Tetragonal Li2ZnSiS4 from first principles

Li2ZnSiS4 was derived from Cu2ZnSiS4 (I-42m) by replacing Cu by Li.

Method
The geometry is from r2SCAN (our DFT code, 500 eV cutoff) under symmetry constraints. Values from the hybrid HSE06 (VASP) and PBEsol (our DFT code) follow a separate relaxation.

Computing times, on virtual CPUs of a shared AMD EPYC server
Method | k-points | One run
r2SCAN (our DFT code) | 7×7×7 | 48 s on 1 CPU
PBEsol (our DFT code) | 7×7×7 | 28 s on 1 CPU
r2SCAN+SOC (our DFT code) | 7×7×7 | 85 s on 1 CPU
RS-DDH (our DFT code) | 4×4×4 | 63 s on 1 CPU
HSE06 (VASP) | 3×3×3 | not given
One run is the wall time to compute the 8-atom cell from scratch, at fixed geometry with those k-points, plus any analysis of its bands, orbitals and charges, which differs between methods. One run of RS-DDH (our DFT code) leaves out the run for its permittivity. Semilocal runs correct the energies, forces and stresses of HSE06 (VASP) for a coarse k-mesh, and a single run's time leaves them out.

The formation energy's elemental references include the S8 molecule. The HSE06 k-mesh is coarse, which can put its gap about 0.05 eV off.

Properties
Property | Method and value
Band gap (eV) | r2SCAN gives 3.23, HSE06 gives 3.94, PBEsol gives 2.66
Formation energy (eV/atom) | r2SCAN gives −1.173, HSE06 gives −1.106, PBEsol gives −1.024
Volume per atom (Å³) | r2SCAN gives 19.09, HSE06 gives 19.14, PBEsol gives 18.79
Mean static permittivity | r2SCAN gives 7.1, PBEsol gives 7.5
Bulk modulus (GPa) | PBEsol gives 51
Harmonic-mean electron mass (m_e) | r2SCAN gives 0.292, HSE06 gives 0.283, PBEsol gives 0.275

In r2SCAN the gap is indirect; the valence edge is mainly S p. Local-orbital vdW-DF2 in the program SIESTA disagrees on the volume per atom, giving 20.66 Å³.

Stability
At 0 K, r2SCAN finds no imaginary vibration at the zone centre.

Structure
The crystal is tetragonal (I-42m). Its primitive cell in POSCAR format:
Li2ZnSiS4
1.0
-2.6049 2.6049 5.6257
2.6049 -2.6049 5.6257
2.6049 2.6049 -5.6257
Si S Li Zn
1 4 2 1
Direct
0.5 0.5 0
0.1539 0.6168 0
0.3832 0.3832 0.537
0.6168 0.1539 0
0.8461 0.8461 0.463
0.25 0.75 0.5
0.75 0.25 0.5
0 0 0

Li has 4 S at 2.39 Å; Zn has 4 S at 2.36 Å; Si has 4 S at 2.14 Å.